Cubic MnCd3O4 from first principles

This crystal was built from CdO (Fm-3m) by replacing 25% of the Cd by Zn in an ordered pattern, then replacing Zn by Mn.

Method
We optimised the atoms and lattice with plane-wave PBE in VASP, keeping the symmetry. For comparison we relaxed it with the machine-learned potential PET-OMat-S.

Computing times, on virtual CPUs of a shared server
Method | k-points | One run
PBE (VASP) | 7×7×7 | 2.9 min on 1 CPU
r2SCAN (VASP) | 7×7×7 | 5.5 min on 2 CPUs
PET-OMat-S | n/a | under 1 s on 1 CPU
One run is the wall time to compute the 8-atom cell from scratch, at fixed geometry with those k-points, plus any analysis of its bands, orbitals and charges, which differs between methods.

The density of states is a broadened average over interpolated bands, and can be 20% or more from the value at the Fermi level itself. PBE often misses the gap of magnetic compounds like this one. The formation energy's elemental references include antiferromagnetic fcc Mn. Bulk MnCd3O4 was computed with parallel spins. At its relaxed geometry under PBE, the lower of two antiparallel starts ends about 15 meV per magnetic atom lower, so the moment, gap and stability given are not the ground state's.

Structure
The crystal is cubic, Pm-3m (No. 221), with a = 4.718 Å. Its sites are O 1b (1/2, 1/2, 1/2), 3d (0, 0, 1/2); Mn 1a (0, 0, 0); Cd 3c (0, 1/2, 1/2).

Stability
At 0 K, PBE finds it unstable in this magnetic order.

Properties
Property | Method and value
Formation energy (eV/atom) | PBE gives −1.046
Spin moment per atom (μB) | PBE gives 0.61
Volume per atom (Å³) | PBE gives 13.13, PET-OMat-S gives 13.18
Bulk modulus (GPa) | PET-OMat-S gives 128
Density of states at E_F (states/eV per atom) | PBE gives 0.11
Highest phonon at Γ (cm⁻¹) | PBE gives 388, PET-OMat-S gives 389

It has no band gap in PBE, and the states at the Fermi level are mainly Mn d and O p.